HfZrGe2O8 (I-4m2)

This crystal was derived from HfZrSi2O8 (I-4m2; itself made from HfSiO4 by substitution) by replacing Si by Ge.

Method
We optimised the atoms and lattice with plane-wave PBEsol in our DFT code, keeping the symmetry. We then ran the hybrid HSE06@PBE (GPAW) on the result. For comparison we relaxed it with the machine-learned potential SevenNet-0 and r2SCAN (our DFT code).

Computing times, on virtual CPUs of a shared Intel Xeon (Granite Rapids) server
Method | k-points | One run
PBEsol (our DFT code) | 6×6×6 | 91 s on 1 CPU
r2SCAN (our DFT code) | 6×6×6 | 35 s on 1 CPU
HSE06@PBE (GPAW) | 3×3×3 | not given
SevenNet-0 | n/a | under 1 s on 1 CPU
One run is the wall time to compute the 12-atom cell from scratch, at fixed geometry with those k-points, plus any analysis of its bands, orbitals and charges, which differs between methods.

In PBEsol, the valence edge lies off the points of symmetry and was only roughly located, which at times puts the hole mass 10% or more off.

Structure
The crystal is tetragonal (I-4m2). Its primitive cell in extended XYZ format, in Å:
12
Lattice="-3.3448 3.3448 3.1284 3.3448 -3.3448 3.1284 3.3448 3.3448 -3.1284" pbc="T T T"
O 3.345 2.088 -1.219
O 4.593 0 0.336
O 2.097 0 0.336
O 0 1.257 1.909
O 2.088 3.345 1.219
O 3.345 1.248 2.792
O 3.345 -1.248 2.792
O 1.257 0 4.348
Ge 3.345 0 1.564
Ge 0 0 3.128
Zr 0 0 0
Hf 0 3.345 1.564

Hf has 8 O at 2.12 to 2.27 Å; Zr has 8 O at 2.12 to 2.29 Å; Ge has 4 O at 1.75 Å.

Stability
At 0 K, PBEsol finds no imaginary vibration at the zone centre.

Properties
Band gap (eV): PBEsol gives 4.23, HSE06@PBE gives 6.20, r2SCAN gives 5.10
Formation energy (eV/atom): PBEsol gives −2.627, SevenNet-0 gives −2.573, r2SCAN gives −2.795
Volume per atom (Å³): PBEsol gives 11.67, SevenNet-0 gives 12.04, r2SCAN gives 11.69
Bulk modulus (GPa): PBEsol gives 209, SevenNet-0 gives 193
Harmonic-mean electron mass (m_e): PBEsol gives 0.496, r2SCAN gives 0.535
Harmonic-mean hole mass (m_e): PBEsol gives 2.33
Shear modulus (GPa): PBEsol gives 87, SevenNet-0 gives 80

In PBEsol the gap is nearly direct; the valence edge is mainly O p.